Relaxed structures: Pt3Pd7

In Pt3Pd7, every Pd atom was replaced by Ni, Zn or Au. Each began in the structure of Pt3Pd7, and the atoms and the lattice relaxed within its symmetry.

Pt3Pd7 (Amm2), relaxed in PBEsol (VASP):
{"group": "Amm2", "cell": {"a": 3.898, "b": 3.878, "c": 19.38}, "sites": [["Pd", "2a", 0, 0, 0.0003], ["Pd", "2a", 0, 0, 0.3995], ["Pd", "2a", 0, 0, 0.5995], ["Pd", "2a", 0, 0, 0.7995], ["Pd", "2b", 0.5, 0, 0.0995], ["Pd", "2b", 0.5, 0, 0.4989], ["Pd", "2b", 0.5, 0, 0.6998], ["Pt", "2a", 0, 0, 0.1991], ["Pt", "2b", 0.5, 0, 0.2997], ["Pt", "2b", 0.5, 0, 0.8999]]}

Pt3Ni7 (Amm2), spin-polarized, relaxed in PBEsol (VASP):
{"group": "Amm2", "cell": {"a": 3.623, "b": 3.621, "c": 18.139}, "sites": [["Ni", "2a", 0, 0, 0.2008], ["Ni", "2a", 0, 0, 0.4051], ["Ni", "2a", 0, 0, 0.5943], ["Ni", "2a", 0, 0, 0.9958], ["Ni", "2b", 0.5, 0, 0.3064], ["Ni", "2b", 0.5, 0, 0.4955], ["Ni", "2b", 0.5, 0, 0.9052], ["Pt", "2a", 0, 0, 0.8077], ["Pt", "2b", 0.5, 0, 0.0933], ["Pt", "2b", 0.5, 0, 0.7003]]}

Pt3Zn7 (Amm2), relaxed in PBEsol (VASP):
{"group": "Amm2", "cell": {"a": 3.758, "b": 3.693, "c": 20.228}, "sites": [["Pt", "2a", 0, 0, 0.81], ["Pt", "2b", 0.5, 0, 0.0908], ["Pt", "2b", 0.5, 0, 0.6995], ["Zn", "2a", 0, 0, 0.0009], ["Zn", "2a", 0, 0, 0.2018], ["Zn", "2a", 0, 0, 0.4028], ["Zn", "2a", 0, 0, 0.607], ["Zn", "2b", 0.5, 0, 0.2941], ["Zn", "2b", 0.5, 0, 0.4992], ["Zn", "2b", 0.5, 0, 0.8983]]}

Pt3Au7 (Amm2), held on the lattice of Pt3Pd7, relaxed in r2SCAN (VASP):
{"group": "Amm2", "cell": {"a": 3.937, "b": 3.906, "c": 19.583}, "sites": [["Au", "2a", 0, 0, 0.3985], ["Au", "2a", 0, 0, 0.6008], ["Au", "2a", 0, 0, 0.7994], ["Au", "2a", 0, 0, 0.9987], ["Au", "2b", 0.5, 0, 0.1003], ["Au", "2b", 0.5, 0, 0.4985], ["Au", "2b", 0.5, 0, 0.7008], ["Pt", "2a", 0, 0, 0.2008], ["Pt", "2b", 0.5, 0, 0.2998], ["Pt", "2b", 0.5, 0, 0.8981]]}

Pt3Au7 (Amm2), held on the lattice of Pt3Pd7, relaxed in PBEsol (VASP):
{"group": "Amm2", "cell": {"a": 3.898, "b": 3.878, "c": 19.38}, "sites": [["Au", "2a", 0, 0, 0.0013], ["Au", "2a", 0, 0, 0.2006], ["Au", "2a", 0, 0, 0.3994], ["Au", "2a", 0, 0, 0.6014], ["Au", "2b", 0.5, 0, 0.2994], ["Au", "2b", 0.5, 0, 0.5013], ["Au", "2b", 0.5, 0, 0.8998], ["Pt", "2a", 0, 0, 0.7992], ["Pt", "2b", 0.5, 0, 0.1018], ["Pt", "2b", 0.5, 0, 0.7003]]}
